Relaxed structures: InSb

The outermost plane of Sb on both faces of a (100) film of InSb was replaced by P, As or Bi. The film has 6 atoms in its cell. They relaxed, at the in-plane lattice that an earlier step gave it.

A (100) film of InSb, about 8 Å thick, relaxed in PBEsol (GPAW):
6
Lattice="6.0049 0 0 0 3.2225 0 0 0 18.5902" pbc="T T F"
Sb 3.002 2.231 6.409
In 0 2.135 6.572
Sb 0 0.524 9.295
In 3.002 2.82 9.295
In 0 2.135 12.018
Sb 3.002 2.231 12.182

A (100) film of InSb, about 8 Å thick, with P for the outermost Sb, relaxed in PBEsol (GPAW):
6
Lattice="6.0049 0 0 0 3.2225 0 0 0 18.9031" pbc="T T F"
In 0 2.013 6.793
P 3.002 2.013 7.245
Sb 0 0.401 9.452
In 3.002 0.402 9.452
P 3.002 2.013 11.658
In 0 2.013 12.11

A (100) film of InSb, about 8 Å thick, with As for the outermost Sb, relaxed in PBEsol (GPAW):
6
Lattice="6.0049 0 0 0 3.2225 0 0 0 18.9031" pbc="T T F"
In 0 2.013 6.771
As 3.002 2.013 7.115
Sb 0 0.402 9.452
In 3.002 0.401 9.452
As 3.002 2.013 11.788
In 0 2.013 12.132

A (100) film of InSb, about 8 Å thick, with Bi for the outermost Sb, relaxed in PBEsol (GPAW):
6
Lattice="6.0049 0 0 0 3.2225 0 0 0 18.9031" pbc="T T F"
Bi 3.002 2.494 6.416
In 0 1.832 6.703
Sb 0 0.491 9.452
In 3.002 2.933 9.452
In 0 1.832 12.2
Bi 3.002 2.494 12.487
